Fe5Ga2Sn (I4/mmm)

This crystal was modelled from Fe5Ga2Si (I4/mmm) by replacing Si by Sn.

We optimised the atoms and lattice with plane-wave PBEsol in VASP, keeping the symmetry. We then ran TASK (VASP) and r2SCAN (VASP) on the result. For comparison we relaxed it with the machine-learned potential MACE-MPA-0.

Computing times, on virtual CPUs of a shared Intel Xeon server
Method | k-points | One run
PBEsol (VASP) | 9×9×9 | not given
TASK (VASP) | 9×9×9 | not given
r2SCAN (VASP) | 9×9×9 | not given
MACE-MPA-0 | n/a | under 1 s on 1 CPU
PBEsol+DMFT (w2dynamics) | 10×10×10 | 14 min on 8 CPUs
One run is the wall time to compute the 8-atom cell from scratch, at fixed geometry with those k-points, plus any analysis of its bands, orbitals and charges, which differs between methods. DMFT's k-points and times are for primitive cells, which can have fewer atoms, and one run covers its bands and all the iterations of its loop.

TASK is a meta-GGA for band gaps, whose exchange depends strongly on the kinetic energy density, with LDA correlation. The density of states is a broadened average over interpolated bands, and can be 20% or more from the value at the Fermi level itself. Bulk Fe5Ga2Sn was computed with parallel spins. At its relaxed geometry under PBEsol, one antiparallel start ends about 35 meV per magnetic atom higher, and no other order was tried.

Formation energy (eV/atom): PBEsol gives −0.028, MACE-MPA-0 gives 0.004
Spin moment per atom (μB): PBEsol gives 1.07, TASK gives 1.58, r2SCAN gives 1.45
Volume per atom (Å³): PBEsol gives 12.45, MACE-MPA-0 gives 13.26
Bulk modulus (GPa): MACE-MPA-0 gives 138
Density of states at E_F (states/eV per atom): PBEsol gives 1.01, TASK gives 0.55, r2SCAN gives 0.66

It has no band gap in PBEsol, and the states at the Fermi level are mainly Fe d. Dynamical mean-field theory (PBEsol+DMFT in w2dynamics; U = 6.6 eV and J = 0.82 eV on Fe d) describes the paramagnet at 600 K. Such results depend on U and J. The paramagnet is a metal whose carriers scatter off the localised d electrons of Fe, so no mass enhancement is given. It has unscreened d moments of up to 2.4 μB.

At 0 K, MACE-MPA-0 finds no imaginary vibration in a supercell of 64 atoms.

data_Fe5Ga2Sn
_symmetry_space_group_name_H-M 'I4/mmm'
_symmetry_Int_Tables_number 139
_cell_length_a 4.227
_cell_length_b 4.227
_cell_length_c 11.147
_cell_angle_alpha 90
_cell_angle_beta 90
_cell_angle_gamma 90
loop_
_atom_site_label
_atom_site_fract_x
_atom_site_fract_y
_atom_site_fract_z
Sn1 0 0 0.5
Fe1 0 0 0
Fe2 0 0.5 0.133
Ga1 0 0 0.2409